Relaxed structures: Zn2Sn2NAs3

In Zn2Sn2NAs3, one As atom in 12 (site 1 of 2) was replaced by Si, P or Ge. All runs used one cell of 32 atoms, in which the atoms and the lattice relaxed.

Zn2Sn2NAs3 (C2), relaxed in HSE12:
{"group": "C2", "cell": {"a": 12.314, "b": 5.624, "c": 5.568, "beta": 116.39}, "sites": [["As", "2a", 0, 0.722, 0], ["As", "4c", 0.2489, 0.7089, 0.7793], ["N", "2b", 0, 0.2183, 0.5], ["Sn", "4c", 0.117, 0.4263, 0.3958], ["Zn", "4c", 0.1065, 0.9999, 0.8099]]}

Si substituting for As (site 1 of 2) in Zn2Sn2NAs3 (C2), 1 in 12, spin-polarized, relaxed in r2SCAN:
32
Lattice="2.4441 5.6479 -5.0036 -2.4441 5.6479 5.0036 12.2459 0 0.0062" pbc="T T T"
Zn 12.906 5.626 -4.037
As 5.068 6.813 -3.949
Sn 8.993 5.26 -3.054
N 7.323 4.024 -2.496
N 1.24 6.853 -2.524
Sn 5.646 5.244 -1.969
Sn 11.786 8.053 -1.965
Sn 11.743 2.409 -1.942
As 3.566 3.995 -1.087
As 9.706 6.799 -1.071
As 3.598 9.634 -1.108
Zn 1.765 5.655 -0.969
Zn 7.827 2.858 -0.942
Zn 7.916 8.472 -0.946
Si 6.123 1.295 0.003
As 0 4.112 0
As 6.123 6.934 0.003
As 0 9.758 0
Zn 4.419 2.858 0.948
Zn 10.481 5.655 0.975
Zn 4.329 8.472 0.952
As 8.68 3.995 1.093
As 2.54 6.799 1.078
As 8.648 9.634 1.114
Sn 0.503 2.409 1.948
Sn 6.6 5.244 1.976
Sn 0.46 8.053 1.972
N 4.923 4.024 2.502
N 11.006 6.853 2.53
Sn 3.253 5.26 3.06
Zn -0.66 5.626 4.043
As 7.178 6.813 3.956

Si substituting for As (site 1 of 2) in Zn2Sn2NAs3 (C2), 1 in 12, spin-polarized, relaxed in PBEsol:
32
Lattice="2.4068 5.6355 -4.9724 -2.4068 5.6355 4.9724 12.1636 0 0.0573" pbc="T T T"
Zn 12.802 5.617 -3.943
Sn 8.934 5.258 -3.019
N 7.266 4.015 -2.459
N 1.216 6.833 -2.511
Sn 11.641 2.395 -1.871
Sn 5.585 5.234 -1.934
Sn 11.681 8.036 -1.901
As 3.546 9.59 -1.068
As 9.515 1.149 -0.968
As 3.509 3.97 -1.035
Zn 1.741 5.653 -0.982
As 9.606 6.769 -0.999
Zn 7.754 2.855 -0.926
Zn 7.853 8.464 -0.93
Si 6.082 1.321 0.029
As 0 4.123 0
As 6.082 6.937 0.029
As 0 9.756 0
As 2.648 1.149 1.025
Zn 4.41 2.855 0.983
Zn 10.422 5.653 1.039
Zn 4.311 8.464 0.987
As 8.654 3.97 1.093
As 2.558 6.769 1.056
As 8.617 9.59 1.126
Sn 0.523 2.395 1.928
Sn 6.578 5.234 1.991
Sn 0.482 8.036 1.958
N 4.898 4.015 2.516
N -1.216 6.833 2.511
Sn 3.229 5.258 3.076
Zn -0.639 5.617 4

Si substituting for As (site 1 of 2) in Zn2Sn2NAs3 (C2), 1 in 12, spin-polarized, relaxed in HSE06:
32
Lattice="2.4458 5.6564 -5.0079 -2.4458 5.6564 5.0079 12.2483 0 0.0032" pbc="T T T"
Zn 12.911 5.637 -4.041
As 5.061 6.828 -3.941
Sn 8.993 5.26 -3.047
N 7.322 4.052 -2.498
N 1.241 6.887 -2.524
Sn 11.744 2.409 -1.954
Sn 5.645 5.25 -1.979
Sn 11.789 8.061 -1.977
As 3.574 4.006 -1.107
As 9.72 6.81 -1.09
As 3.611 9.653 -1.124
Zn 1.764 5.667 -0.969
Zn 7.83 2.879 -0.944
Zn 7.92 8.486 -0.949
Si 6.124 1.258 0.002
As 0 4.085 0
As 6.124 6.915 0.002
As 0 9.741 0
Zn 4.418 2.879 0.947
Zn 10.484 5.667 0.973
Zn 4.328 8.486 0.952
As 8.674 4.006 1.11
As 2.529 6.81 1.093
As 8.637 9.653 1.127
Sn 0.504 2.409 1.957
Sn 6.603 5.25 1.982
Sn 0.46 8.061 1.98
N 4.927 4.052 2.501
N 11.007 6.887 2.527
Sn 3.255 5.26 3.05
As 7.187 6.828 3.944
Zn -0.663 5.637 4.044

Si substituting for As (site 1 of 2) in Zn2Sn2NAs3 (C2), 1 in 12, spin-polarized, relaxed in HSE12:
32
Lattice="2.4418 5.6477 -4.9999 -2.4418 5.6477 4.9999 12.2232 0 0.0005" pbc="T T T"
Zn 12.885 5.628 -4.039
As 5.049 6.819 -3.932
Sn 8.975 5.25 -3.042
N 7.307 4.049 -2.494
N 1.24 6.878 -2.52
Sn 11.723 2.405 -1.953
Sn 5.636 5.244 -1.977
Sn 11.768 8.048 -1.975
As 3.57 4 -1.111
As 9.703 6.799 -1.094
As 3.605 9.637 -1.126
Zn 1.762 5.657 -0.966
Zn 7.819 2.879 -0.943
Zn 7.905 8.472 -0.949
Si 6.112 1.25 0
As 0 4.076 0
As 6.112 6.903 0
As 0 9.722 0
Zn 4.404 2.879 0.944
Zn 4.318 8.472 0.949
Zn 10.462 5.657 0.967
As 8.653 4 1.112
As 2.52 6.799 1.094
As 8.618 9.637 1.127
Sn 0.5 2.405 1.954
Sn 6.587 5.244 1.977
Sn 0.455 8.048 1.976
N 4.917 4.049 2.495
N 10.983 6.878 2.521
Sn 3.248 5.25 3.043
As 7.174 6.819 3.932
Zn -0.662 5.628 4.04

P substituting for As (site 1 of 2) in Zn2Sn2NAs3 (C2), 1 in 12, relaxed in r2SCAN:
32
Lattice="2.4712 5.61 -4.9839 -2.4712 5.61 4.9839 12.3337 0 -0.0184" pbc="T T T"
Zn 13.03 5.615 -4.056
As 5.044 6.789 -3.909
Sn 9.089 5.213 -3.053
N 7.399 4.001 -2.496
N 1.253 6.811 -2.486
Sn 11.852 2.404 -1.987
Sn 5.695 5.197 -1.977
Sn 11.874 8.004 -1.988
As 3.614 3.968 -1.075
As 9.769 6.787 -1.113
As 3.609 9.604 -1.079
Zn 7.95 8.414 -0.957
Zn 7.882 2.757 -0.934
Zn 1.796 5.605 -0.935
P 6.167 1.236 -0.009
As 0 4.089 0
As 6.167 6.888 -0.009
As 0 9.691 0
Zn 4.452 2.757 0.916
Zn 10.538 5.605 0.917
Zn 4.383 8.414 0.939
As 8.72 3.968 1.057
As 2.565 6.787 1.095
As 8.724 9.604 1.061
Sn 0.482 2.404 1.968
Sn 6.638 5.197 1.959
Sn 0.46 8.004 1.97
N 4.935 4.001 2.478
N 11.081 6.811 2.468
Sn 3.245 5.213 3.035
As 7.29 6.789 3.891
Zn -0.696 5.615 4.038

P substituting for As (site 1 of 2) in Zn2Sn2NAs3 (C2), 1 in 12, relaxed in PBEsol:
32
Lattice="2.4423 5.601 -4.9619 -2.4423 5.601 4.9619 12.243 0 0.0083" pbc="T T T"
Zn 12.932 5.614 -3.992
As 5.021 6.764 -3.91
Sn 9.028 5.205 -3.031
N 7.339 3.992 -2.468
N 1.24 6.799 -2.475
Sn 11.746 2.403 -1.949
Sn 5.634 5.189 -1.95
Sn 11.768 7.991 -1.949
As 9.671 6.761 -1.063
As 3.561 3.945 -1.036
Zn 1.776 5.602 -0.952
Zn 7.885 8.406 -0.961
As 3.556 9.577 -1.04
Zn 7.81 2.754 -0.935
P 6.122 1.252 0.004
As 0 4.102 0
As 6.122 6.897 0.004
As 0 9.695 0
Zn 4.433 2.754 0.943
As 8.682 3.945 1.045
Zn 10.467 5.602 0.96
Zn 4.358 8.406 0.969
As 8.687 9.577 1.048
As 2.572 6.761 1.071
Sn 0.497 2.403 1.957
Sn 6.609 5.189 1.958
Sn 0.475 7.991 1.957
N 4.904 3.992 2.476
N 11.003 6.799 2.483
Sn 3.215 5.205 3.039
As 7.222 6.764 3.918
Zn -0.689 5.614 4

P substituting for As (site 1 of 2) in Zn2Sn2NAs3 (C2), 1 in 12, relaxed in HSE06:
32
Lattice="2.4622 5.6238 -4.9853 -2.4622 5.6238 4.9853 12.3161 0 -0.0048" pbc="T T T"
Zn 13.008 5.632 -4.037
As 5.027 6.8 -3.897
Sn 9.074 5.227 -3.045
N 7.386 4.038 -2.492
N 1.249 6.854 -2.487
Sn 11.831 2.411 -1.978
Sn 5.683 5.21 -1.975
Sn 11.853 8.023 -1.979
As 3.613 3.973 -1.083
As 9.759 6.798 -1.115
As 3.608 9.623 -1.087
Zn 7.939 8.438 -0.956
Zn 7.873 2.77 -0.936
Zn 1.792 5.623 -0.942
P 6.158 1.212 -0.002
As 0 4.076 0
As 6.158 6.881 -0.002
As 0 9.69 0
Zn 4.443 2.77 0.931
Zn 10.524 5.623 0.937
Zn 4.377 8.438 0.951
As 8.704 3.973 1.079
As 2.557 6.798 1.111
As 8.709 9.623 1.082
Sn 0.485 2.411 1.973
Sn 6.633 5.21 1.971
Sn 0.463 8.023 1.975
N 4.93 4.038 2.487
N 11.067 6.854 2.482
Sn 3.242 5.227 3.041
As 7.289 6.8 3.892
Zn -0.692 5.632 4.032

P substituting for As (site 1 of 2) in Zn2Sn2NAs3 (C2), 1 in 12, relaxed in HSE12:
32
Lattice="2.4543 5.6146 -4.9755 -2.4543 5.6146 4.9755 12.2872 0 0.0005" pbc="T T T"
Zn 12.975 5.622 -4.022
As 5.012 6.786 -3.884
Sn 9.05 5.219 -3.038
N 7.367 4.037 -2.485
N 1.244 6.848 -2.482
Sn 11.804 2.408 -1.968
Sn 5.67 5.203 -1.968
Sn 11.825 8.011 -1.969
As 3.605 3.964 -1.084
As 9.737 6.784 -1.113
As 3.6 9.605 -1.088
Zn 7.921 8.424 -0.952
Zn 7.857 2.766 -0.933
Zn 1.788 5.614 -0.94
P 6.144 1.209 0
As 0 4.066 0
As 6.144 6.867 0
As 0 9.672 0
Zn 4.43 2.766 0.934
Zn 10.499 5.614 0.941
Zn 4.366 8.424 0.952
As 8.683 3.964 1.084
As 2.551 6.784 1.114
As 8.687 9.605 1.088
Sn 0.484 2.408 1.968
Sn 6.617 5.203 1.968
Sn 0.462 8.011 1.97
N 4.92 4.037 2.486
N 11.043 6.848 2.483
Sn 3.237 5.219 3.039
As 7.275 6.786 3.884
Zn -0.687 5.622 4.023

Ge substituting for As (site 1 of 2) in Zn2Sn2NAs3 (C2), 1 in 12, spin-polarized, relaxed in r2SCAN:
32
Lattice="2.4515 5.6537 -5.0165 -2.4515 5.6537 5.0165 12.2542 0 -0.0081" pbc="T T T"
Zn 12.917 5.625 -4.061
As 5.065 6.814 -3.957
Sn 9.006 5.265 -3.067
N 7.333 4.028 -2.517
N 1.237 6.855 -2.532
Sn 11.763 2.407 -1.961
Sn 5.657 5.245 -1.977
Sn 11.794 8.054 -1.979
As 3.569 3.999 -1.102
As 9.715 6.802 -1.079
As 3.603 9.64 -1.12
Zn 7.895 2.892 -0.975
Zn 1.764 5.658 -0.976
Zn 7.925 8.478 -0.952
Ge 6.127 1.341 -0.004
As 0 4.111 0
As 6.127 6.937 -0.004
As 0 9.764 0
Zn 4.329 8.478 0.944
Zn 4.359 2.892 0.967
Zn 10.491 5.658 0.968
As 8.686 3.999 1.094
As 2.539 6.802 1.071
As 8.651 9.64 1.111
Sn 0.492 2.407 1.953
Sn 6.598 5.245 1.969
Sn 0.461 8.054 1.971
N 4.922 4.028 2.509
N -1.237 6.855 2.532
Sn 3.248 5.265 3.059
As 7.189 6.814 3.949
Zn -0.663 5.625 4.053

Ge substituting for As (site 1 of 2) in Zn2Sn2NAs3 (C2), 1 in 12, spin-polarized, relaxed in PBEsol:
32
Lattice="2.4174 5.6412 -4.9903 -2.4174 5.6412 4.9903 12.1688 0 0.0336" pbc="T T T"
Zn 12.813 5.613 -3.978
As 5.055 6.782 -3.962
Sn 8.947 5.26 -3.039
N 7.274 4.019 -2.489
N 13.386 6.836 -2.489
Sn 11.656 2.394 -1.898
Sn 5.597 5.237 -1.947
Sn 11.69 8.036 -1.924
As 3.516 3.977 -1.06
As 3.555 9.596 -1.085
Zn 7.83 2.894 -0.966
Zn 1.741 5.654 -0.992
As 9.617 6.77 -1.015
Zn 7.861 8.467 -0.942
Ge 6.084 1.367 0.017
As 0 4.124 0
As 6.084 6.942 0.017
As 0 9.763 0
Zn 4.339 2.894 1
Zn 10.428 5.654 1.026
As 2.552 6.77 1.049
Zn 4.307 8.467 0.975
As 8.653 3.977 1.093
As 8.614 9.596 1.118
Sn 0.513 2.394 1.932
Sn 6.571 5.237 1.98
Sn 0.479 8.036 1.958
N 4.895 4.019 2.523
N -1.217 6.836 2.523
Sn 3.222 5.26 3.073
Zn -0.645 5.613 4.011
As 7.114 6.782 3.995

Ge substituting for As (site 1 of 2) in Zn2Sn2NAs3 (C2), 1 in 12, spin-polarized, relaxed in HSE06:
32
Lattice="2.453 5.663 -5.0206 -2.453 5.663 5.0206 12.2547 0 -0.0116" pbc="T T T"
Zn 12.919 5.639 -4.066
As 5.055 6.831 -3.947
Sn 9.005 5.266 -3.061
N 7.331 4.058 -2.518
N 1.236 6.89 -2.531
Sn 11.764 2.406 -1.974
Sn 5.655 5.253 -1.986
Sn 11.793 8.064 -1.99
As 3.575 4.01 -1.122
As 9.726 6.813 -1.097
As 3.615 9.66 -1.135
Zn 7.897 2.91 -0.978
Zn 1.762 5.67 -0.977
Zn 7.927 8.494 -0.957
Ge 6.127 1.308 -0.006
As 0 4.083 0
As 6.127 6.919 -0.006
As 0 9.749 0
Zn 4.327 8.494 0.945
Zn 4.358 2.91 0.966
Zn 10.493 5.67 0.965
As 8.679 4.01 1.11
As 2.529 6.813 1.085
As 8.64 9.66 1.124
Sn 0.491 2.406 1.963
Sn 6.6 5.253 1.975
Sn 0.462 8.064 1.978
N 4.924 4.058 2.507
N -1.236 6.89 2.531
Sn 3.25 5.266 3.049
As 7.199 6.831 3.936
Zn -0.664 5.639 4.054

Ge substituting for As (site 1 of 2) in Zn2Sn2NAs3 (C2), 1 in 12, spin-polarized, relaxed in HSE12:
32
Lattice="2.4485 5.6541 -5.0106 -2.4485 5.6541 5.0106 12.2286 0 -0.0133" pbc="T T T"
Zn 12.892 5.629 -4.059
As 5.047 6.82 -3.938
Sn 8.986 5.253 -3.052
N 7.314 4.055 -2.512
N 1.237 6.883 -2.526
Sn 11.737 2.402 -1.971
Sn 5.645 5.247 -1.983
Sn 11.773 8.052 -1.989
As 3.572 4.006 -1.127
As 9.711 6.805 -1.102
As 3.61 9.645 -1.137
Zn 7.881 2.91 -0.972
Zn 1.76 5.661 -0.972
Zn 7.913 8.479 -0.956
Ge 6.114 1.293 -0.007
As 0 4.071 0
As 6.114 6.906 -0.007
As 0 9.73 0
Zn 4.316 8.479 0.943
Zn 4.348 2.91 0.958
Zn 10.469 5.661 0.959
As 8.657 4.006 1.114
As 2.517 6.805 1.089
As 8.619 9.645 1.124
Sn 0.492 2.402 1.958
Sn 6.584 5.247 1.97
Sn 0.455 8.052 1.975
N 4.914 4.055 2.499
N 10.991 6.883 2.513
Sn 3.243 5.253 3.039
As 7.182 6.82 3.925
Zn -0.664 5.629 4.046
